Trigonal PbMn4SeTe4 from first principles

This crystal was modelled from PbCd4SeTe4 (R3m; itself made from CdTe by substitution) by replacing Cd by Mn.

The geometry is from PBEsol (VASP, 500 eV cutoff) under symmetry constraints. Single-point runs followed with r2SCAN (VASP). Values from the machine-learned potential MACE-MPA-0 follow a separate relaxation.

Computing times, on virtual CPUs of a shared Intel Xeon server
Method | k-points | One run
PBEsol (VASP) | 8×8×8 | 5 min on 16 CPUs
r2SCAN (VASP) | 8×8×8 | 84 min on 8 CPUs
MACE-MPA-0 | n/a | under 1 s on 1 CPU
One run is the wall time to compute the 10-atom cell from scratch, at fixed geometry with those k-points, plus any analysis of its bands, orbitals and charges, which differs between methods.

A machine-learned potential finds that this structure, once disturbed, distorts and gains at least 24 meV per atom. The formation energy's elemental references include antiferromagnetic fcc Mn. The density of states is a broadened average over interpolated bands, and can be 20% or more from the value at the Fermi level itself. The spins were started parallel, and another order may lie lower.

Formation energy (eV/atom): PBEsol gives 0.044, MACE-MPA-0 gives −0.200
Spin moment per atom (μB): PBEsol gives 1.94, r2SCAN gives 2.00
Volume per atom (Å³): PBEsol gives 31.21, MACE-MPA-0 gives 33.71
Density of states at E_F (states/eV per atom): PBEsol gives 0.58, r2SCAN gives 0.15

It has no band gap in PBEsol, and the states at the Fermi level are mainly Mn d.

At 0 K, MACE-MPA-0 finds a vibration that is very soft or unstable. In PBEsol it is unstable against its elements.

The crystal is trigonal (R3m). Its primitive cell in POSCAR format:
PbMn4SeTe4
1.0
4.3488 0 0
-2.1744 -3.7661 0
0 2.5108 -19.0587
Se Mn Te Pb
1 4 4 1
Direct
0.8552 0.7105 0.5657
0.9932 0.9864 0.9797
0.8113 0.6227 0.434
0.1987 0.3974 0.5961
0.5966 0.1931 0.7897
0.0399 0.0798 0.1197
0.4614 0.9228 0.3841
0.2467 0.4933 0.74
0.6439 0.2878 0.9317
0.4031 0.8062 0.2093